Relaxed structures: Ni6Ge2Si

Biaxial strain was applied to Ni6Ge2Si in the (0001) plane. Positive strain is tensile. Indices refer to the conventional cell of the ordered crystal (P-62m). The atoms and the rest of the lattice relaxed, so that the only stress is the imposed one.

Ni6Ge2Si (P-62m), relaxed in PBEsol:
{"group": "P-62m", "cell": {"a": 6.37, "c": 2.898}, "sites": [["Ge", "2c", "1/3", "2/3", 0], ["Ni", "3f", 0, 0.2747, 0], ["Ni", "3g", 0, 0.6254, 0.5], ["Si", "1b", 0, 0, 0.5]]}

Ni6Ge2Si (P-62m), -2% biaxial strain in the (0001) plane, relaxed in PBEsol:
{"group": "P-62m", "cell": {"a": 6.242, "c": 3.033}, "sites": [["Ge", "2c", "1/3", "2/3", 0], ["Ni", "3f", 0, 0.2658, 0], ["Ni", "3g", 0, 0.6194, 0.5], ["Si", "1b", 0, 0, 0.5]]}

Ni6Ge2Si (P-62m), -1% biaxial strain in the (0001) plane, relaxed in PBEsol:
{"group": "P-62m", "cell": {"a": 6.306, "c": 2.963}, "sites": [["Ge", "2c", "1/3", "2/3", 0], ["Ni", "3f", 0, 0.2704, 0], ["Ni", "3g", 0, 0.6224, 0.5], ["Si", "1b", 0, 0, 0.5]]}

Ni6Ge2Si (P-62m), +1% biaxial strain in the (0001) plane, relaxed in PBEsol:
{"group": "P-62m", "cell": {"a": 6.433, "c": 2.833}, "sites": [["Ge", "2c", "1/3", "2/3", 0], ["Ni", "3f", 0, 0.2788, 0], ["Ni", "3g", 0, 0.628, 0.5], ["Si", "1b", 0, 0, 0.5]]}

Ni6Ge2Si (P-62m), +2% biaxial strain in the (0001) plane, relaxed in PBEsol:
{"group": "P-62m", "cell": {"a": 6.497, "c": 2.78}, "sites": [["Ge", "2c", "1/3", "2/3", 0], ["Ni", "3f", 0, 0.2818, 0], ["Ni", "3g", 0, 0.6298, 0.5], ["Si", "1b", 0, 0, 0.5]]}

Ni6Ge2Si (P-62m), +2% biaxial strain in the (0001) plane, other dimensions held, relaxed in PBEsol:
{"group": "P-62m", "cell": {"a": 6.497, "c": 2.898}, "sites": [["Ge", "2c", "1/3", "2/3", 0], ["Ni", "3f", 0, 0.277, 0], ["Ni", "3g", 0, 0.628, 0.5], ["Si", "1b", 0, 0, 0.5]]}
